Relaxed structures: Sb2SeTe2

In Sb2SeTe2, every Sb atom was replaced by As or Bi. Each began in the structure of Sb2SeTe2, and the atoms and the lattice relaxed within its symmetry.

Sb2SeTe2 (C2/m), unstable to distortion according to a learned potential, relaxed in LDA (CP2K):
{"group": "C2/m", "cell": {"a": 15.093, "b": 4.142, "c": 9.287, "beta": 94.44}, "sites": [["Sb", "4i", 0.0168, 0, 0.7793], ["Sb", "4i", 0.2333, 0, 0.2066], ["Se", "4i", 0.0657, 0.5, 0.3651], ["Te", "4i", 0.1348, 0.5, 0.9962], ["Te", "4i", 0.168, 0, 0.6106]]}

As2SeTe2 (C2/m), unstable to distortion according to a learned potential, relaxed in LDA (CP2K):
{"group": "C2/m", "cell": {"a": 14.528, "b": 3.931, "c": 8.936, "beta": 95.7}, "sites": [["As", "4i", 0.0216, 0, 0.7752], ["As", "4i", 0.2392, 0, 0.1945], ["Se", "4i", 0.0638, 0.5, 0.3557], ["Te", "4i", 0.1352, 0.5, 0.0011], ["Te", "4i", 0.1683, 0, 0.6178]]}

Bi2SeTe2 (C2/m), unstable to distortion according to a learned potential, relaxed in LDA (CP2K):
{"group": "C2/m", "cell": {"a": 15.412, "b": 4.216, "c": 9.386, "beta": 94.0}, "sites": [["Bi", "4i", 0.018, 0, 0.7822], ["Bi", "4i", 0.2319, 0, 0.2143], ["Se", "4i", 0.0657, 0.5, 0.3664], ["Te", "4i", 0.1352, 0.5, 0.9958], ["Te", "4i", 0.1684, 0, 0.6056]]}

As2SeTe2 (C2/m), held on the lattice of Sb2SeTe2, relaxed in LDA (CP2K):
{"group": "C2/m", "cell": {"a": 15.077, "b": 4.14, "c": 9.298, "beta": 94.44}, "sites": [["As", "4i", 0.0308, 0, 0.7895], ["As", "4i", 0.24, 0, 0.1868], ["Se", "4i", 0.0475, 0.5, 0.3257], ["Te", "4i", 0.1408, 0.5, 0.0107], ["Te", "4i", 0.1723, 0, 0.6383]]}
